Sc4Pd4SnPb (P4/m)

Sc4Pd4SnPb was derived from U2Pd2Sn (P4/mbm) by replacing U by Sc, then replacing 50% of the Sn by Pb in an ordered pattern.

How was it computed?
r2SCAN: meta-GGA DFT (our DFT code), gave the structure
HSE06: hybrid DFT (our DFT code), relaxed for itself
PBEsol: plane-wave DFT (our DFT code), relaxed for itself
HSEsol+SOC: hybrid DFT (our DFT code), relaxed for itself

Computing times, on virtual CPUs of a shared AMD EPYC server
Method | k-points | One run
r2SCAN (our DFT code) | 4×4×10 | 43 s on 1 CPU
PBEsol (our DFT code) | 4×4×10 | 30 s on 1 CPU
LAK (VASP) | 4×4×10 | not given
MS0 (VASP) | 4×4×10 | not given
HSE06 (our DFT code) | 4×4×10 | 68 s on 6 CPUs
HSEsol+SOC (our DFT code) | 4×4×10 | 4 min on 16 CPUs
One run is the wall time to compute the 10-atom cell from scratch, at fixed geometry with those k-points, plus any analysis of its bands, orbitals and charges, which differs between methods.

r2SCAN: This metal's shear constants change too much with the k-mesh or smearing to give. HSE06 tends to make a metal's bands too wide and its moments too large, so a GGA is often nearer to measurement. HSEsol+SOC tends to make a metal's bands too wide and its moments too large, so a GGA is often nearer to measurement. HSEsol is HSE06's screened hybrid on PBEsol in place of PBE. The density of states is a broadened average over interpolated bands, and can be 20% or more from the value at the Fermi level itself.

Where are the atoms?
The crystal is tetragonal (P4/m). Its primitive cell in POSCAR format:
Sc4Pd4SnPb
1.0
7.6008 0 0
0 7.6008 0
0 0 3.3222
Pd Pb Sn Sc
4 1 1 4
Direct
0.3734 0.1299 0
0.8701 0.3734 0
0.1299 0.6266 0
0.6266 0.8701 0
0 0 0
0.5 0.5 0
0.3365 0.8278 0.5
0.8278 0.6635 0.5
0.1722 0.3365 0.5
0.6635 0.1722 0.5

What does the calculation predict?
Property | r2SCAN | HSE06 | PBEsol | HSEsol+SOC
Formation energy (eV/atom) | −0.880 | −0.991 | −0.856 | n/a
Volume per atom (Å³) | 19.19 | 19.24 | 18.73 | 18.64
Bulk modulus (GPa) | 107 | n/a | 110 | n/a
Density of states within 0.4 eV of E_F (states/eV per atom) | 0.48 | 0.39 | 0.51 | 0.38
Shear modulus (GPa) | n/a | n/a | 37 | n/a
Debye temperature from elasticity (K) | n/a | n/a | 268 | n/a

It has no band gap in r2SCAN. It has none in HSE06 or HSEsol+SOC either.

What is known of its stability?
At 0 K, PBEsol finds no imaginary vibration at the zone centre, though the machine-learned potential PET-OMat-S finds a vibration that is very soft or unstable.